Relaxed structures: LuGaO3

Films of LuGaO3 with (001) faces were cut to different thicknesses. Each has the bulk's composition, and bare surfaces. Indices refer to the conventional cell of the ordered crystal (C2/m). The in-plane lattice was held at the bulk's, and all atoms relaxed.

The (001) surface of LuGaO3 (C2/m), 6.0 Å film, relaxed in PBEsol:
10
Lattice="3.2885 0 0 -1.6442 6.5613 0 0 0 18.11" pbc="T T F"
O 0 2.038 6.696
O 0 5.895 7.007
Ga 0 0.349 7.252
Lu 0 3.785 7.703
O 1.644 3.765 8.941
O 0 0.452 9.169
Lu 1.644 0.432 10.407
Ga 1.644 3.868 10.858
O 0 4.883 11.103
O 1.644 2.178 11.414

The (001) surface of LuGaO3 (C2/m), 11.9 Å film, relaxed in PBEsol:
20
Lattice="3.2885 0 0 -1.6442 6.5613 0 0 0 24.0777" pbc="T T F"
O 0 1.848 6.668
O 0 5.763 7.236
Ga 0 0.248 7.473
Lu 0 3.581 7.671
O 1.644 3.367 8.904
O 0 0.601 9.351
Ga 1.644 4.086 10.606
O 0 4.981 10.644
Lu 1.644 0.634 10.684
O 1.644 2.649 11.766
O 0 0.395 12.311
Lu 0 2.41 13.394
O 0 4.625 13.433
Ga 1.644 5.52 13.472
O 1.644 2.443 14.727
O 1.644 6.238 15.174
Lu 0 6.025 16.406
Ga 1.644 2.796 16.604
O 0 3.842 16.842
O 1.644 1.196 17.409

The (001) surface of LuGaO3 (C2/m), 17.9 Å film, relaxed in PBEsol:
30
Lattice="3.2885 0 0 -1.6442 6.5613 0 0 0 30.0454" pbc="T T F"
O 0 1.898 6.691
O 0 5.832 7.26
Ga 0 0.308 7.512
Lu 0 3.648 7.663
O 1.644 3.445 8.889
O 0 0.631 9.4
Ga 1.644 4.129 10.601
Lu 1.644 0.629 10.738
O 0 4.999 10.673
O 1.644 2.678 11.74
O 0 0.427 12.379
Lu 0 2.493 13.313
O 0 4.697 13.491
Ga 1.644 5.634 13.659
O 1.644 2.241 14.639
O 1.644 6.192 15.407
Ga 1.644 2.799 16.387
O 0 3.736 16.554
Lu 0 5.94 16.732
O 1.644 1.444 17.666
O 1.644 5.755 18.306
Lu 0 1.242 19.307
O 0 3.434 19.372
Ga 1.644 4.304 19.445
O 1.644 1.241 20.646
O 1.644 4.988 21.156
Lu 0 4.785 22.383
Ga 1.644 1.564 22.533
O 0 2.601 22.786
O 0 6.535 23.354
